Relaxed structures: Hf4Zr2NbN7

A uniaxial stress strained Hf4Zr2NbN7 along [001]. Positive strain is tensile. Indices refer to the conventional cell of the ordered crystal (C2/m). The atoms and the rest of the lattice relaxed, so that the only stress is the imposed one.

Hf4Zr2NbN7 (C2/m), -1.5% uniaxial strain along [001], relaxed in PBE (VASP):
{"group": "C2/m", "cell": {"a": 14.046, "b": 3.224, "c": 7.725, "beta": 111.44}, "sites": [["Hf", "4i", 0.1404, 0, 0.4295], ["Hf", "4i", 0.2126, 0.5, 0.1427], ["N", "2c", 0, 0, 0.5], ["N", "4i", 0.0769, 0.5, 0.2183], ["N", "4i", 0.1481, 0, 0.9362], ["N", "4i", 0.2156, 0.5, 0.6414], ["Nb", "2a", 0, 0, 0], ["Zr", "4i", 0.069, 0.5, 0.7214]]}

Hf4Zr2NbN7 (C2/m), +1.5% uniaxial strain along [001], relaxed in PBE (VASP):
{"group": "C2/m", "cell": {"a": 13.997, "b": 3.193, "c": 7.961, "beta": 112.24}, "sites": [["Hf", "4i", 0.1406, 0, 0.4302], ["Hf", "4i", 0.2111, 0.5, 0.1421], ["N", "2c", 0, 0, 0.5], ["N", "4i", 0.0762, 0.5, 0.2186], ["N", "4i", 0.1482, 0, 0.9352], ["N", "4i", 0.2159, 0.5, 0.6416], ["Nb", "2a", 0, 0, 0], ["Zr", "4i", 0.0693, 0.5, 0.7206]]}

Hf4Zr2NbN7 (C2/m), +3% uniaxial strain along [001], relaxed in PBE (VASP):
{"group": "C2/m", "cell": {"a": 13.976, "b": 3.178, "c": 8.078, "beta": 112.64}, "sites": [["Hf", "4i", 0.1407, 0, 0.4307], ["Hf", "4i", 0.2103, 0.5, 0.1417], ["N", "2c", 0, 0, 0.5], ["N", "4i", 0.0757, 0.5, 0.2187], ["N", "4i", 0.1482, 0, 0.9346], ["N", "4i", 0.2162, 0.5, 0.6417], ["Nb", "2a", 0, 0, 0], ["Zr", "4i", 0.0696, 0.5, 0.7202]]}

Hf4Zr2NbN7 (C2/m), +3% uniaxial strain along [001], other dimensions held, relaxed in PBE (VASP):
{"group": "C2/m", "cell": {"a": 14.079, "b": 3.208, "c": 8.078, "beta": 112.43}, "sites": [["Hf", "4i", 0.1405, 0, 0.4308], ["Hf", "4i", 0.2102, 0.5, 0.1417], ["N", "2c", 0, 0, 0.5], ["N", "4i", 0.0763, 0.5, 0.2194], ["N", "4i", 0.1485, 0, 0.9351], ["N", "4i", 0.2162, 0.5, 0.6417], ["Nb", "2a", 0, 0, 0], ["Zr", "4i", 0.0693, 0.5, 0.7207]]}
